Relaxed structures: TaMo2ReS8

The amount of Sb in TaMo2ReS8 was varied, by putting it in place of one S atom (site 4 of 4) in cells of 24 and 12 atoms. In each cell the atoms and the lattice relaxed.

TaMo2ReS8 (Imm2), relaxed in r2SCAN+rVV10 (VASP):
{"group": "Imm2", "cell": {"a": 3.187, "b": 24.895, "c": 5.521}, "sites": [["Mo", "4d", 0, 0.2501, 0.3344], ["Re", "2b", 0, 0.5, 0.6641], ["S", "4d", 0, 0.0624, 0.3263], ["S", "4d", 0, 0.1876, 0.6672], ["S", "4d", 0, 0.3123, 0.6683], ["S", "4d", 0, 0.4362, 0.3396], ["Ta", "2a", 0, 0, 0.6643]]}

TaMo2ReS8 (Imm2), relaxed in optB88-vdW (SIESTA):
{"group": "Imm2", "cell": {"a": 3.216, "b": 24.883, "c": 5.568}, "sites": [["Mo", "4d", 0, 0.2501, 0.6662], ["Re", "2b", 0, 0.5, 0.3356], ["S", "4d", 0, 0.0633, 0.6722], ["S", "4d", 0, 0.1866, 0.3333], ["S", "4d", 0, 0.3133, 0.3323], ["S", "4d", 0, 0.4354, 0.6607], ["Ta", "2a", 0, 0, 0.3348]]}

Sb substituting for S (site 4 of 4) in TaMo2ReS8 (Imm2), 6.25% Sb, spin-polarized, relaxed in PBE+D3(BJ) (VASP):
24
Lattice="3.173 0.0044 -5.4944 3.173 -0.0041 5.4944 -1.5871 -12.2885 -2.7378" pbc="T T T"
Ta 1.586 -12.209 -6.388
S 1.586 -10.636 -4.552
Mo 1.588 -6.185 -4.573
Re 0.013 -12.201 -3.654
Re 3.159 -12.2 -3.654
S 3.173 -7.745 -3.662
S 3.172 -4.619 -3.656
S -0.009 -10.601 -1.858
S 3.181 -10.601 -1.857
Mo -0.001 -6.183 -1.827
Mo 3.172 -6.192 -1.831
S 3.174 -1.492 -1.808
Ta 1.586 -12.173 -0.927
S 1.584 -7.745 -0.912
S 4.761 -7.744 -0.912
S 1.594 -4.633 -0.907
S 4.751 -4.633 -0.907
Mo 1.583 -6.19 0.922
S 1.594 -1.516 0.882
S 4.753 -1.515 0.882
S 1.586 -10.68 0.965
S 3.172 -7.746 1.835
S 3.172 -4.632 1.829
Sb 3.173 -1.967 3.737

Sb substituting for S (site 4 of 4) in TaMo2ReS8 (Imm2), 6.25% Sb, spin-polarized, relaxed in optB88-vdW (SIESTA):
24
Lattice="3.2275 0.0052 -5.5918 3.2275 -0.0043 5.5918 -1.6154 -12.7083 -2.7854" pbc="T T T"
Ta 1.613 -12.598 -6.502
S 1.612 -11.022 -4.64
Mo 1.615 -6.421 -4.65
Re 0.01 -12.597 -3.721
Re 3.215 -12.596 -3.721
S 3.227 -7.994 -3.722
S 3.226 -4.841 -3.717
S -0.011 -10.99 -1.89
S 3.235 -10.989 -1.889
Mo -0.001 -6.417 -1.855
Mo 3.226 -6.427 -1.859
S 3.228 -1.471 -1.85
Ta 1.613 -12.564 -0.949
S 1.61 -7.995 -0.925
S 4.843 -7.993 -0.924
S 1.621 -4.854 -0.918
S 4.831 -4.853 -0.918
Mo 1.61 -6.425 0.942
S 1.622 -1.485 0.903
S 4.834 -1.485 0.903
S 1.612 -11.071 0.975
S 3.226 -7.995 1.873
S 3.226 -4.854 1.866
Sb 3.228 -1.974 3.786

Sb substituting for S (site 4 of 4) in TaMo2ReS8 (Imm2), 12.5% Sb, relaxed in PBE+D3(BJ) (VASP):
12
Lattice="-3.1816 0 0 0 0.0236 -5.4837 1.5908 -12.5162 -2.6885" pbc="T T T"
S 0 -10.731 -7.297
S -1.591 -7.883 -6.373
Ta -1.591 -12.291 -6.329
S -1.591 -4.772 -6.348
S -1.591 -1.394 -4.614
S -1.591 -10.783 -4.48
Mo -1.591 -6.339 -4.532
Re 0 -12.332 -3.64
S 0 -7.897 -3.627
S 0 -4.777 -3.622
Mo 0 -6.345 -1.794
Sb 0 -1.917 -1.808

Sb substituting for S (site 4 of 4) in TaMo2ReS8 (Imm2), 12.5% Sb, relaxed in r2SCAN+rVV10 (VASP):
12
Lattice="-3.2043 0 0 0 0.0174 -5.5361 1.6021 -12.9551 -2.7303" pbc="T T T"
S 0 -11.164 -7.386
Ta -1.602 -12.705 -6.397
S -1.602 -8.124 -6.44
S -1.602 -5.032 -6.423
Mo -1.602 -6.585 -4.587
S -1.602 -1.352 -4.649
S -1.602 -11.215 -4.536
Re 0 -12.757 -3.691
S 0 -8.133 -3.67
S 0 -5.034 -3.666
Mo 0 -6.59 -1.821
Sb 0 -1.882 -1.831

Sb substituting for S (site 4 of 4) in TaMo2ReS8 (Imm2), 12.5% Sb, relaxed in optB88-vdW (SIESTA):
12
Lattice="-3.2376 0 0 0 0.0211 -5.5878 1.6188 -12.9667 -2.7471" pbc="T T T"
S 0 -11.143 -7.443
Ta -1.619 -12.7 -6.457
S -1.619 -8.159 -6.49
S -1.619 -5.02 -6.469
S -1.619 -1.346 -4.696
S -1.619 -11.193 -4.577
Mo -1.619 -6.6 -4.618
Re 0 -12.75 -3.719
S 0 -8.171 -3.693
S 0 -5.027 -3.689
Sb 0 -1.916 -1.872
Mo 0 -6.604 -1.826
